Relaxed structures: Ba3NF3

In Ba3NF3, one N atom in 4 was replaced by P, As or Se. All runs used one cell of 28 atoms, in which the atoms and the lattice relaxed.

Ba3NF3 (P21/m), relaxed in PBEsol:
{"group": "P2_1/m", "cell": {"a": 7.542, "b": 4.012, "c": 10.493, "beta": 102.08}, "sites": [["Ba", "2e", 0.0833, 0.25, 0.3676], ["Ba", "2e", 0.2246, 0.25, 0.9239], ["Ba", "2e", 0.406, 0.75, 0.6541], ["F", "2e", 0.0087, 0.25, 0.1083], ["F", "2e", 0.3521, 0.75, 0.3947], ["F", "2e", 0.4446, 0.75, 0.9014], ["N", "2e", 0.1669, 0.25, 0.657]]}

Ba3NF3 (P21/m), relaxed in r2SCAN+D3(BJ):
{"group": "P2_1/m", "cell": {"a": 7.563, "b": 4.04, "c": 10.558, "beta": 102.34}, "sites": [["Ba", "2e", 0.0838, 0.25, 0.3687], ["Ba", "2e", 0.2242, 0.25, 0.9247], ["Ba", "2e", 0.4088, 0.75, 0.6557], ["F", "2e", 0.0126, 0.25, 0.1084], ["F", "2e", 0.3521, 0.75, 0.3946], ["F", "2e", 0.4456, 0.75, 0.9033], ["N", "2e", 0.1683, 0.25, 0.6564]]}

P substituting for N in Ba3NF3 (P21/m), 1 in 4, relaxed in HSE06:
28
Lattice="0 -8.2922 0 7.7235 -4.1461 0.0603 -2.1564 4.1461 10.48" pbc="T T T"
Ba 5.775 -7.236 0.875
Ba 5.775 -3.129 0.875
F 4.053 -9.329 1.127
F 7.466 -9.329 1.101
F 4.011 -5.183 1.08
F -0.195 -1.037 1.126
N 5.692 -7.201 3.527
N 5.692 -3.164 3.527
Ba 3.966 -9.329 3.732
Ba -0.171 -5.183 3.687
Ba 3.859 -5.183 3.655
Ba -0.197 -1.037 3.801
F 1.918 -7.381 4.148
F 1.918 -2.984 4.148
F 3.718 -5.183 6.353
F 3.747 -1.037 6.416
Ba 5.647 -7.064 6.77
P -0.127 -5.183 6.772
Ba 5.647 -3.301 6.77
Ba 1.793 -2.902 6.877
N -0.142 -1.037 6.948
Ba 1.793 0.829 6.877
F -1.927 -3.108 9.379
F -1.927 1.035 9.379
F 1.464 -3.088 9.468
F 1.464 1.015 9.468
Ba -0.261 -1.037 9.72
Ba -0.238 -5.183 9.897

P substituting for N in Ba3NF3 (P21/m), 1 in 4, relaxed in PBEsol:
28
Lattice="0 -8.2085 0 7.6311 -4.1042 0.0513 -2.1415 4.1042 10.3166" pbc="T T T"
Ba 5.708 -7.161 0.83
Ba 5.708 -3.1 0.83
F 3.977 -5.13 1.038
F 4.028 -9.235 1.095
F 7.362 -9.235 1.054
F -0.21 -1.026 1.111
N 5.621 -7.128 3.482
N 5.621 -3.132 3.482
Ba -0.138 -5.13 3.62
Ba 3.782 -5.13 3.584
Ba 3.907 -9.235 3.668
Ba -0.176 -1.026 3.76
F 1.888 -7.285 4.09
F 1.888 -2.975 4.09
F 3.631 -5.13 6.244
F 3.725 -1.026 6.315
Ba 5.552 -6.997 6.643
Ba 5.552 -3.264 6.643
P -0.135 -5.13 6.667
Ba 1.792 -2.882 6.78
N -0.139 -1.026 6.826
Ba 1.792 0.83 6.78
F -1.914 -3.084 9.235
F -1.914 1.032 9.235
F 1.421 -3.064 9.333
F 1.421 1.012 9.333
Ba -0.275 -1.026 9.575
Ba -0.252 -5.13 9.76

P substituting for N in Ba3NF3 (P21/m), 1 in 4, relaxed in r2SCAN:
28
Lattice="0 -8.3053 0 7.6963 -4.1526 0.0459 -2.1677 4.1526 10.4087" pbc="T T T"
Ba 5.752 -7.244 0.824
Ba 5.752 -3.137 0.824
F 4.005 -5.191 1.039
F 4.064 -9.343 1.088
F 7.423 -9.343 1.055
F -0.217 -1.038 1.116
N 5.66 -7.215 3.53
N 5.66 -3.167 3.53
Ba 3.807 -5.191 3.611
Ba 3.926 -9.343 3.685
Ba -0.139 -5.191 3.652
Ba -0.174 -1.038 3.791
F 1.9 -7.366 4.117
F 1.9 -3.016 4.117
F 3.665 -5.191 6.306
F 3.756 -1.038 6.361
Ba 5.607 -7.083 6.669
P -0.121 -5.191 6.739
Ba 5.607 -3.299 6.669
Ba 1.814 -2.914 6.852
N -0.127 -1.038 6.875
Ba 1.814 0.838 6.852
F 5.736 -7.27 9.367
F 1.426 -3.094 9.434
F 5.736 -3.111 9.367
F 1.426 1.017 9.434
Ba -0.295 -1.038 9.658
Ba -0.269 -5.191 9.85

P substituting for N in Ba3NF3 (P21/m), 1 in 4, relaxed in r2SCAN+D3(BJ):
28
Lattice="0 -8.2802 0 7.6626 -4.1401 0.0373 -2.1695 4.1401 10.3426" pbc="T T T"
Ba 5.726 -7.222 0.801
Ba 5.726 -3.129 0.801
F 7.387 -9.315 1.031
F 3.985 -5.175 1.019
F 4.052 -9.315 1.069
F -0.223 -1.035 1.11
N 5.63 -7.195 3.525
N 5.63 -3.155 3.525
Ba -0.129 -5.175 3.627
Ba 3.776 -5.175 3.581
Ba 3.899 -9.315 3.653
Ba -0.164 -1.035 3.776
F 1.887 -7.332 4.08
F 1.887 -3.018 4.08
F 3.629 -5.175 6.272
F 3.748 -1.035 6.323
Ba 5.576 -7.064 6.593
Ba 5.576 -3.286 6.593
P -0.119 -5.175 6.702
Ba 1.816 -2.909 6.816
N -0.117 -1.035 6.82
Ba 1.816 0.839 6.816
F 5.682 -7.251 9.296
F 5.682 -3.099 9.296
F 1.405 -3.086 9.383
F 1.405 1.016 9.383
Ba -0.313 -1.035 9.59
Ba -0.286 -5.175 9.792

As substituting for N in Ba3NF3 (P21/m), 1 in 4, relaxed in HSE06:
28
Lattice="0 -8.3277 0 7.7415 -4.1639 0.0798 -2.1349 4.1639 10.5183" pbc="T T T"
Ba 5.781 -7.261 0.891
Ba 5.781 -3.149 0.891
F 4.058 -9.369 1.149
F 7.471 -9.369 1.1
F 4.003 -5.205 1.101
F -0.191 -1.041 1.126
N 5.718 -7.225 3.51
N 5.718 -3.185 3.51
Ba -0.184 -5.205 3.653
Ba 3.886 -5.205 3.682
Ba 3.999 -9.369 3.767
Ba -0.199 -1.041 3.799
F 1.951 -7.464 4.177
F 1.951 -2.945 4.177
F 3.76 -5.205 6.374
F 3.78 -1.041 6.459
As -0.11 -5.205 6.774
Ba 5.659 -7.066 6.863
Ba 5.659 -3.344 6.863
Ba 1.816 -2.877 6.906
Ba 1.816 0.795 6.906
N -0.142 -1.041 7.005
F -1.89 -3.122 9.427
F -1.89 1.041 9.427
F 1.491 -3.094 9.505
F 1.491 1.012 9.505
Ba -0.233 -1.041 9.779
Ba -0.202 -5.205 9.968

As substituting for N in Ba3NF3 (P21/m), 1 in 4, relaxed in PBEsol:
28
Lattice="0 -8.2343 0 7.6473 -4.1171 0.0722 -2.1177 4.1171 10.3528" pbc="T T T"
Ba 5.715 -7.177 0.847
Ba 5.715 -3.116 0.847
F 4.034 -9.264 1.119
F 7.368 -9.264 1.055
F 3.97 -5.146 1.058
F -0.202 -1.029 1.113
N 5.645 -7.143 3.463
N 5.645 -3.149 3.463
Ba -0.146 -5.146 3.587
Ba 3.806 -5.146 3.611
Ba 3.945 -9.264 3.705
Ba -0.183 -1.029 3.763
F 1.92 -7.35 4.115
F 1.92 -2.943 4.115
F 3.664 -5.146 6.266
F 3.759 -1.029 6.359
Ba 5.559 -6.99 6.742
As -0.123 -5.146 6.668
Ba 5.559 -3.302 6.742
Ba 1.812 -2.856 6.804
Ba 1.812 0.797 6.804
N -0.142 -1.029 6.88
F -1.871 -3.096 9.283
F -1.871 1.037 9.283
F 1.452 -3.069 9.364
F 1.452 1.011 9.364
Ba -0.24 -1.029 9.632
Ba -0.211 -5.146 9.829

As substituting for N in Ba3NF3 (P21/m), 1 in 4, relaxed in r2SCAN:
28
Lattice="0 -8.3355 0 7.7144 -4.1677 0.0646 -2.1472 4.1677 10.432" pbc="T T T"
Ba 5.76 -7.265 0.839
Ba 5.76 -3.155 0.839
F 4.074 -9.377 1.108
F 7.427 -9.377 1.053
F 4.001 -5.21 1.057
F -0.216 -1.042 1.115
N 5.685 -7.235 3.516
N 5.685 -3.185 3.516
Ba -0.144 -5.21 3.618
Ba 3.828 -5.21 3.634
Ba 3.962 -9.377 3.715
Ba -0.177 -1.042 3.79
F 1.929 -7.428 4.133
F 1.929 -2.991 4.133
F 3.697 -5.21 6.324
F 3.789 -1.042 6.394
Ba 5.619 -7.082 6.742
As -0.106 -5.21 6.738
Ba 5.619 -3.338 6.742
Ba 1.837 -2.891 6.869
N -0.127 -1.042 6.912
Ba 1.837 0.807 6.869
F -1.923 -3.13 9.355
F -1.923 1.046 9.355
F 1.453 -3.099 9.457
F 1.453 1.015 9.457
Ba -0.267 -1.042 9.7
Ba -0.234 -5.21 9.907

As substituting for N in Ba3NF3 (P21/m), 1 in 4, relaxed in r2SCAN+D3(BJ):
28
Lattice="0 -8.3125 0 7.6805 -4.1563 0.0514 -2.155 4.1563 10.3533" pbc="T T T"
Ba 5.731 -7.244 0.812
Ba 5.731 -3.147 0.812
F 7.383 -9.352 1.022
F 3.982 -5.195 1.033
F 4.063 -9.352 1.085
F -0.229 -1.039 1.108
N 5.652 -7.216 3.517
N 5.652 -3.175 3.517
Ba -0.129 -5.195 3.591
Ba 3.792 -5.195 3.597
Ba 3.933 -9.352 3.676
Ba -0.164 -1.039 3.773
F 1.914 -7.387 4.088
F 1.914 -3.004 4.088
F 3.654 -5.195 6.284
F 3.78 -1.039 6.345
Ba 5.589 -7.066 6.635
Ba 5.589 -3.324 6.635
As -0.103 -5.195 6.696
Ba 1.84 -2.889 6.829
N -0.114 -1.039 6.841
Ba 1.84 0.81 6.829
F 5.726 -7.28 9.329
F 5.726 -3.111 9.329
F 1.422 -3.091 9.399
F 1.422 1.013 9.399
Ba -0.297 -1.039 9.613
Ba -0.263 -5.195 9.836

Se substituting for N in Ba3NF3 (P21/m), 1 in 4, spin-polarized, relaxed in HSE06:
28
Lattice="0 -8.3561 0 7.7126 -4.178 0.0118 -2.2184 4.178 10.4516" pbc="T T T"
Ba 5.731 -7.302 0.727
Ba 5.731 -3.143 0.727
F 4.202 -9.401 1.022
F 7.332 -9.401 1.005
F 4.099 -5.223 1.01
F 7.265 -5.223 1.016
Ba 3.871 -9.401 3.631
Ba -0.194 -5.223 3.607
Ba 3.8 -5.223 3.569
N 5.702 -7.287 3.688
N 5.702 -3.159 3.688
Ba -0.139 -1.045 3.703
F 1.958 -7.313 4.353
F 1.958 -3.132 4.353
F 3.706 -5.223 6.342
F 3.74 -1.045 6.385
Ba 5.626 -7.081 6.467
Ba 5.626 -3.365 6.467
Se -0.116 -5.223 6.832
Ba 1.82 -2.866 6.918
N -0.078 -1.045 6.867
Ba 1.82 0.777 6.918
F 5.653 -7.314 9.29
F 5.653 -3.132 9.29
F 1.337 -3.124 9.457
F 1.337 1.035 9.457
Ba -0.409 -1.045 9.683
Ba -0.388 -5.223 10.038

Se substituting for N in Ba3NF3 (P21/m), 1 in 4, spin-polarized, relaxed in PBEsol:
28
Lattice="0 -8.2729 0 7.6089 -4.1365 0.0142 -2.1851 4.1365 10.2706" pbc="T T T"
Ba 5.664 -7.225 0.716
Ba 5.664 -3.116 0.716
F 4.082 -9.307 1.028
F 7.219 -9.307 0.96
F 4.067 -5.171 0.965
F 7.244 -5.171 1.066
Ba -0.149 -5.171 3.537
Ba 3.731 -5.171 3.508
Ba 3.829 -9.307 3.59
N 5.615 -7.225 3.61
N 5.615 -3.117 3.61
Ba -0.121 -1.034 3.702
F 1.892 -7.267 4.227
F 1.892 -3.074 4.227
F 3.605 -5.171 6.216
F 3.715 -1.034 6.276
Ba 5.526 -7.02 6.378
Ba 5.526 -3.321 6.378
Se -0.113 -5.171 6.702
N -0.075 -1.034 6.729
Ba 1.826 -2.855 6.792
Ba 1.826 0.787 6.792
F 5.605 -7.264 9.158
F 5.605 -3.077 9.158
F 1.308 -3.107 9.306
F 1.308 1.038 9.306
Ba -0.387 -1.034 9.525
Ba -0.369 -5.171 9.838

Se substituting for N in Ba3NF3 (P21/m), 1 in 4, spin-polarized, relaxed in r2SCAN:
28
Lattice="0 -8.3506 0 7.674 -4.1753 -0.0023 -2.2264 4.1753 10.4214" pbc="T T T"
Ba 5.701 -7.298 0.693
Ba 5.701 -3.141 0.693
F 4.166 -9.394 1.003
F 7.292 -9.394 0.965
F 4.074 -5.219 0.961
F 7.232 -5.219 1.011
Ba 3.752 -5.219 3.532
Ba 3.833 -9.394 3.607
Ba -0.164 -5.219 3.588
N 5.664 -7.281 3.66
N 5.664 -3.157 3.66
Ba -0.114 -1.044 3.706
F 1.933 -7.311 4.343
F 1.933 -3.127 4.343
F 3.641 -5.219 6.296
Ba 5.576 -7.077 6.44
Ba 5.576 -3.362 6.44
F 3.756 -1.044 6.351
Se -0.112 -5.219 6.812
N -0.065 -1.044 6.836
Ba 1.84 -2.869 6.919
Ba 1.84 0.781 6.919
F 5.585 -7.316 9.247
F 5.585 -3.122 9.247
F 1.283 -3.132 9.446
F 1.283 1.044 9.446
Ba -0.426 -1.044 9.686
Ba -0.412 -5.219 10.012

Se substituting for N in Ba3NF3 (P21/m), 1 in 4, spin-polarized, relaxed in r2SCAN+D3(BJ):
28
Lattice="0 -8.3186 0 7.6344 -4.1593 -0.0121 -2.2282 4.1593 10.3738" pbc="T T T"
Ba 5.67 -7.271 0.68
Ba 5.67 -3.128 0.68
F 7.265 -9.358 0.947
F 4.039 -5.199 0.941
F 4.137 -9.358 0.99
F 7.194 -5.199 0.998
Ba 3.726 -5.199 3.502
Ba 3.807 -9.358 3.584
N 5.629 -7.254 3.628
Ba -0.153 -5.199 3.571
N 5.629 -3.145 3.628
Ba -0.104 -1.04 3.693
F 1.912 -7.272 4.321
F 1.912 -3.127 4.321
F 3.599 -5.199 6.269
F 3.745 -1.04 6.322
Ba 5.541 -7.047 6.398
Ba 5.541 -3.351 6.398
Se -0.116 -5.199 6.782
N -0.062 -1.04 6.803
Ba 1.84 -2.862 6.895
Ba 1.84 0.783 6.895
F 5.524 -7.289 9.187
F 5.524 -3.109 9.187
F 1.256 -3.125 9.404
F 1.256 1.045 9.404
Ba -0.439 -1.04 9.638
Ba -0.429 -5.199 9.97
